Sr2La6LiMg3 (I4mm)

This crystal was modelled from SrLa3Zn2 (P4/mmm) by replacing Zn by Mg, then replacing 25% of the Mg by Li in an ordered pattern.

Method
r2SCAN: meta-GGA DFT (VASP), gave the structure
PBEsol: plane-wave DFT (VASP), relaxed for itself
PET-OMat-S: machine-learned potential, relaxed for itself

Computing times, on virtual CPUs of a shared Intel Xeon server
Method | k-points | One run
r2SCAN (VASP) | 6×6×6 | 4.7 min on 16 CPUs
PBEsol (VASP) | 6×6×6 | 3.6 min on 12 CPUs
mBEEF (VASP) | 6×6×6 | 15 min on 4 CPUs
PET-OMat-S | n/a | under 1 s on 1 CPU
One run is the wall time to compute the 12-atom cell from scratch, at fixed geometry with those k-points, plus any analysis of its bands, orbitals and charges, which differs between methods.

The density of states is a broadened average over interpolated bands, and can be 20% or more from the value at the Fermi level itself.

Structure
The crystal is tetragonal (I4mm). Its primitive cell in POSCAR format:
Sr2La6LiMg3
1.0
-3.9991 3.9991 0
-3.9991 -3.9991 0
3.9991 0 13.6321
Li Mg Sr La
1 3 2 6
Direct
0.1801 0.1801 0.3603
0.6795 0.6795 0.359
0.3207 0.3207 0.6413
0.8201 0.8201 0.6403
0.9996 0.9996 0.9991
0.5004 0.5004 0.0009
0.2502 0.7502 0.5005
0.7502 0.2502 0.5005
0.1094 0.6094 0.2189
0.6094 0.1094 0.2189
0.3901 0.8901 0.7802
0.8901 0.3901 0.7802

Properties
Method | Formation energy (eV/atom) | Volume per atom (Å³) | Bulk modulus (GPa) | Density of states within 0.4 eV of E_F (states/eV per atom)
r2SCAN | 0.011 | 36.34 | n/a | 1.23
PBEsol | 0.049 | 33.92 | n/a | 1.30
PET-OMat-S | 0.021 | 35.78 | 23 | n/a

It has no band gap in r2SCAN, and the states at the Fermi level are mainly La d.

Stability
At 0 K, PET-OMat-S finds no imaginary vibration in a supercell of 48 atoms.